Relaxed structures: In2GaAl3P6

One point defect at a time was put into In2GaAl3P6: Al vacancy (site 1 of 3); P vacancy (next to 3 Al and 1 Ga); In interstitial. The perfect cell has 24 atoms. Its lattice was held, and the atoms relaxed.

In2GaAl3P6 (Pm), relaxed in r2SCAN+rVV10 (our DFT code):
{"group": "Pm", "cell": {"a": 6.858, "b": 3.957, "c": 9.701, "beta": 90.03}, "sites": [["Al", "1a", 0.6721, 0, 0.3402], ["Al", "1a", 0.9979, 0, 0.0004], ["Al", "1b", 0.8367, 0.5, 0.6673], ["Ga", "1b", 0.1606, 0.5, 0.3263], ["In", "1a", 0.3282, 0, 0.6588], ["In", "1b", 0.5024, 0.5, 0.0061], ["P", "1a", 0.331, 0, 0.3974], ["P", "1a", 0.6856, 0, 0.0983], ["P", "1a", 0.9848, 0, 0.7552], ["P", "1b", 0.1501, 0.5, 0.0821], ["P", "1b", 0.5146, 0.5, 0.7461], ["P", "1b", 0.836, 0.5, 0.4217]]}

In2GaAl3P6 (Pm), relaxed in LDA (CP2K):
{"group": "Pm", "cell": {"a": 6.801, "b": 3.932, "c": 9.628, "beta": 90.06}, "sites": [["Al", "1a", 0.6716, 0, 0.3403], ["Al", "1a", 0.9984, 0, 0.0002], ["Al", "1b", 0.8372, 0.5, 0.667], ["Ga", "1b", 0.1603, 0.5, 0.3266], ["In", "1a", 0.3283, 0, 0.659], ["In", "1b", 0.5026, 0.5, 0.0061], ["P", "1a", 0.3305, 0, 0.3976], ["P", "1a", 0.6859, 0, 0.0983], ["P", "1a", 0.9847, 0, 0.7551], ["P", "1b", 0.1502, 0.5, 0.0821], ["P", "1b", 0.5148, 0.5, 0.7461], ["P", "1b", 0.8354, 0.5, 0.4215]]}

A neutral Al vacancy (site 1 of 3) in In2GaAl3P6 (Pm), 24-atom cell, spin-polarized, relaxed in r2SCAN (our DFT code):
23
Lattice="0 7.932 0 -6.8751 3.966 0.0019 -0.0027 -3.966 9.7256" pbc="T T T"
P -0.128 0 2.369
P -3.352 2.004 2.423
P -3.352 5.928 2.423
P -0.098 3.966 2.569
Al -1.159 1.959 3.23
Al -1.159 5.973 3.23
In -4.642 3.966 3.317
In -4.565 7.932 3.303
P -1.138 1.989 5.623
P -1.138 5.943 5.623
P -4.624 3.966 5.855
P -4.557 7.932 5.864
Al -2.276 3.966 6.409
Al -2.207 0 6.498
Ga -5.784 1.965 6.557
Ga -5.784 5.967 6.557
P -1.875 0 8.837
P -2.228 3.966 8.762
P -5.887 1.943 8.902
P -5.887 5.989 8.902
In -3.426 -1.909 9.609
In -3.426 1.909 9.609
Al -0.084 3.966 9.708

A neutral Al vacancy (site 1 of 3) in In2GaAl3P6 (Pm), 24-atom cell, spin-polarized, relaxed in PBEsol (our DFT code) (doubtful):
23
Lattice="0 7.9162 0 -6.8505 3.9581 -0.0017 0.0024 -3.9581 9.6979" pbc="T T T"
P -0.096 3.958 2.335
P -0.123 0 2.356
P -3.337 1.979 2.433
P -3.337 5.937 2.433
Al -1.113 2 3.192
Al -1.113 5.916 3.192
In -4.623 3.958 3.297
In -4.632 7.916 3.302
P -1.116 1.987 5.604
P -1.116 5.93 5.604
P -4.602 3.958 5.834
P -4.544 7.916 5.891
Al -2.258 3.958 6.388
Al -2.181 0 6.487
Ga -5.759 1.975 6.565
Ga -5.759 5.941 6.565
P -2.213 3.958 8.745
P -1.776 0 8.858
P -5.925 2.046 8.919
P -5.925 5.87 8.919
In -3.436 -1.903 9.589
In -3.436 1.903 9.589
Al -0.039 3.958 9.658

A neutral Al vacancy (site 1 of 3) in In2GaAl3P6 (Pm), 24-atom cell, spin-polarized, relaxed in r2SCAN+rVV10 (our DFT code):
23
Lattice="0 7.9135 0 -6.8579 3.9567 -0.0016 0.0022 -3.9567 9.7007" pbc="T T T"
P -0.121 0 2.355
P -3.341 1.997 2.415
P -3.341 5.917 2.415
P -0.089 3.957 2.53
Al -1.147 1.957 3.211
Al -1.147 5.957 3.211
In -4.628 3.957 3.306
In -4.555 7.913 3.305
P -1.127 1.985 5.602
P -1.127 5.928 5.602
P -4.61 3.957 5.838
P -4.543 7.913 5.865
Al -2.266 3.957 6.387
Al -2.191 0 6.483
Ga -5.768 1.966 6.548
Ga -5.768 5.948 6.548
P -2.217 3.957 8.736
P -1.845 0 8.824
P -5.893 1.977 8.892
P -5.893 5.936 8.892
In -3.424 -1.907 9.581
In -3.424 1.907 9.581
Al -0.069 3.957 9.673

A neutral P vacancy (next to 3 Al and 1 Ga) in In2GaAl3P6 (Pm), 24-atom cell, relaxed in r2SCAN (our DFT code):
23
Lattice="0 7.932 0 -6.8751 3.966 0.0019 -0.0027 -3.966 9.7256" pbc="T T T"
Al -0.002 0 0.019
Al -0.002 3.966 0.019
P -0.113 -0.031 2.431
P -0.113 3.997 2.431
P -3.333 1.983 2.461
P -3.27 5.949 2.498
Al -1.115 1.983 3.218
In -4.602 3.985 3.306
In -4.602 7.913 3.306
Al -1.118 5.949 3.448
P -1.113 1.983 5.603
P -4.613 3.966 5.844
P -4.613 7.932 5.844
Al -2.31 0.05 6.389
Ga -5.905 1.983 6.448
Al -2.31 3.916 6.389
Ga -5.745 5.949 6.556
P -2.137 -0.017 8.733
P -2.137 3.983 8.733
P -5.842 1.983 8.916
P -5.841 5.949 8.932
In -3.403 1.983 9.646
In -3.417 5.949 9.657

A neutral P vacancy (next to 3 Al and 1 Ga) in In2GaAl3P6 (Pm), 24-atom cell, relaxed in PBEsol (our DFT code):
23
Lattice="0 7.9162 0 -6.8505 3.9581 -0.0017 0.0024 -3.9581 9.6979" pbc="T T T"
Al -0.01 3.974 0.036
Al -0.01 7.901 0.036
P -0.154 -0.064 2.442
P -3.332 1.979 2.448
P -0.154 4.022 2.442
P -3.293 5.937 2.475
Al -1.109 1.979 3.2
In -4.617 3.97 3.278
In -4.617 7.904 3.278
Al -1.19 5.937 3.539
P -1.094 1.979 5.578
P -4.586 3.954 5.818
P -4.586 7.92 5.818
Al -2.248 0 6.308
Al -2.248 3.958 6.308
Ga -5.798 1.979 6.517
Ga -5.723 5.937 6.527
P -2.115 -0.03 8.672
P -2.115 3.988 8.672
P -5.802 1.979 8.937
P -5.809 5.937 8.9
In -3.349 1.979 9.592
In -3.391 5.937 9.624

A neutral P vacancy (next to 3 Al and 1 Ga) in In2GaAl3P6 (Pm), 24-atom cell, relaxed in r2SCAN+rVV10 (our DFT code):
23
Lattice="0 7.9135 0 -6.8579 3.9567 -0.0016 0.0022 -3.9567 9.7007" pbc="T T T"
Al -0.006 3.966 0.028
Al -0.006 7.904 0.028
P -0.137 -0.05 2.433
P -0.137 4.006 2.433
P -3.329 1.978 2.45
P -3.287 5.935 2.478
Al -1.111 1.978 3.202
In -4.611 3.97 3.287
In -4.611 7.901 3.287
Al -1.166 5.935 3.492
P -1.094 1.978 5.58
P -4.592 3.951 5.826
P -4.592 7.92 5.826
Al -2.269 0.027 6.336
Al -2.269 3.93 6.336
Ga -5.844 1.978 6.489
Ga -5.725 5.935 6.532
P -2.119 -0.025 8.687
P -2.119 3.982 8.687
P -5.814 1.978 8.923
P -5.82 5.935 8.904
In -3.368 1.978 9.604
In -3.4 5.935 9.629

A neutral In interstitial in In2GaAl3P6 (Pm), 24-atom cell, relaxed in r2SCAN (our DFT code):
25
Lattice="0 7.932 0 -6.8751 3.966 0.0019 -0.0027 -3.966 9.7256" pbc="T T T"
In -3.288 1.983 0.177
P -0.196 0.003 2.336
P -0.196 3.963 2.336
P -3.403 5.949 2.423
P -3.459 1.983 2.602
Al -1.209 1.983 3.117
Al -1.196 5.949 3.186
In -4.73 4.019 3.292
In -4.73 7.879 3.292
P -1.54 1.983 5.433
P -1.182 5.949 5.553
P -4.708 3.914 5.814
P -4.708 7.984 5.814
Al -2.35 -0.013 6.341
Al -2.35 3.979 6.341
Ga -5.875 1.983 6.511
In -6.23 5.949 6.487
Ga -3.677 5.949 7.261
P -2.16 0.027 8.737
P -2.16 3.939 8.737
P -5.89 1.983 8.885
P -5.797 5.949 9.041
In -3.476 1.983 9.618
Al -0.026 0 9.699
Al -0.026 3.966 9.699

A neutral In interstitial in In2GaAl3P6 (Pm), 24-atom cell, relaxed in PBEsol (our DFT code):
25
Lattice="0 7.9162 0 -6.8505 3.9581 -0.0017 0.0024 -3.9581 9.6979" pbc="T T T"
In -3.2 1.979 0.245
P -0.191 -0.003 2.312
P -0.191 3.961 2.312
P -3.39 5.937 2.391
P -3.455 1.979 2.656
Al -1.184 1.979 3.093
Al -1.191 5.937 3.168
In -4.721 4.031 3.288
In -4.721 7.843 3.288
P -1.56 1.979 5.397
P -1.184 5.937 5.529
P -4.712 3.934 5.804
P -4.712 7.94 5.804
Al -2.355 -0.023 6.299
Al -2.355 3.981 6.299
Ga -5.851 1.979 6.472
In -6.25 5.937 6.498
Ga -3.681 5.937 7.3
P -2.146 0.021 8.693
P -2.146 3.937 8.693
P -5.858 1.979 8.837
P -5.708 5.937 9.031
In -3.456 1.979 9.567
Al -0.003 0.005 9.653
Al -0.003 3.953 9.653

A neutral In interstitial in In2GaAl3P6 (Pm), 24-atom cell, relaxed in r2SCAN+rVV10 (our DFT code):
25
Lattice="0 7.9135 0 -6.8579 3.9567 -0.0016 0.0022 -3.9567 9.7007" pbc="T T T"
In -3.235 1.978 0.196
P -0.193 0.004 2.323
P -0.193 3.953 2.323
P -3.389 5.935 2.408
P -3.456 1.978 2.611
Al -1.203 1.978 3.109
Al -1.186 5.935 3.171
In -4.721 4.019 3.284
In -4.721 7.852 3.284
P -1.56 1.978 5.416
P -1.174 5.935 5.53
P -4.706 3.916 5.801
P -4.706 7.954 5.801
Al -2.35 -0.028 6.319
Al -2.35 3.984 6.319
Ga -5.858 1.978 6.485
In -6.244 5.935 6.475
Ga -3.696 5.935 7.263
P -2.14 0.028 8.708
P -2.14 3.928 8.708
P -5.865 1.978 8.851
P -5.745 5.935 9.021
In -3.458 1.978 9.585
Al -0.006 0.002 9.668
Al -0.006 3.955 9.668

A neutral In interstitial in In2GaAl3P6 (Pm), 24-atom cell, relaxed in LDA (CP2K):
25
Lattice="0 7.8636 0 -6.8013 3.9318 -0.0036 0.0051 -3.9318 9.6279" pbc="T T T"
In -3.215 1.966 0.221
P -0.196 -0.002 2.301
P -0.196 3.934 2.301
P -3.362 5.898 2.379
P -3.425 1.966 2.624
Al -1.178 1.966 3.076
Al -1.181 5.898 3.149
In -4.687 4.001 3.257
In -4.687 7.795 3.257
P -1.533 1.966 5.365
P -1.176 5.898 5.492
P -4.666 3.895 5.755
P -4.666 7.9 5.755
Al -2.329 -0.014 6.26
Al -2.329 3.946 6.26
Ga -5.81 1.966 6.428
In -6.173 5.898 6.436
Ga -3.625 5.898 7.225
P -2.128 0.022 8.636
P -2.128 3.91 8.636
P -5.822 1.966 8.779
P -5.693 5.898 8.961
In -3.433 1.966 9.502
Al -0.006 0.003 9.591
Al -0.006 3.929 9.591
